LiAg4Cu (Amm2)

LiAg4Cu was modelled from Ag5Cu (Amm2) by replacing 20% of the Ag by Li in an ordered pattern.

Method
Structure relaxed by r2SCAN in our DFT code. Relaxed separately: the hybrid HSE06 (our DFT code), PBEsol (our DFT code) and the machine-learned potential PET-MAD-S 1.6.

Computing times, on virtual CPUs of a shared AMD EPYC server
Method | k-points | One run
r2SCAN (our DFT code) | 12×8×12 | 2.8 min on 1 CPU
r2SCAN (VASP) | 12×8×12 | not given
PBEsol (our DFT code) | 12×8×12 | 1.7 min on 1 CPU
r2SCAN+SOC (our DFT code) | 12×8×12 | 2.2 min on 4 CPUs
HISS (our DFT code) | 10×7×10 | 88 s on 8 CPUs
HSE06 (our DFT code) | 10×7×10 | 79 s on 8 CPUs
PET-MAD-S 1.6 | n/a | under 1 s on 1 CPU
One run is the wall time to compute the 6-atom cell from scratch, at fixed geometry with those k-points, plus any analysis of its bands, orbitals and charges, which differs between methods.

HSE06 tends to make a metal's bands too wide and its moments too large, so a GGA is often nearer to measurement. The density of states is a broadened average over interpolated bands, and can be 20% or more from the value at the Fermi level itself.

Structure
Orthorhombic, Amm2 (No. 38), with a = 4.544 Å, b = 2.858 Å, c = 14.803 Å
Cu 2a (0, 0, 0.9997)
Li 2a (0, 0, 0.6610)
Ag 2a (0, 0, 0.3371), 2b (1/2, 0, 0.8931), 2b (1/2, 0, 0.5568), 2b (1/2, 0, 0.2226)

Stability
At 0 K, PET-MAD-S 1.6 finds no imaginary vibration in a supercell of 48 atoms.

Properties
Method | Formation energy (eV/atom) | Volume per atom (Å³) | Bulk modulus (GPa) | Density of states within 0.4 eV of E_F (states/eV per atom)
r2SCAN | 0.008 | 16.02 | n/a | 0.27
HSE06 | −0.021 | 16.53 | n/a | 0.25
PBEsol | −0.010 | 15.53 | n/a | 0.29
PET-MAD-S 1.6 | 0.009 | 16.02 | 81 | n/a

It has no band gap in r2SCAN. It has none in HISS or HSE06 either.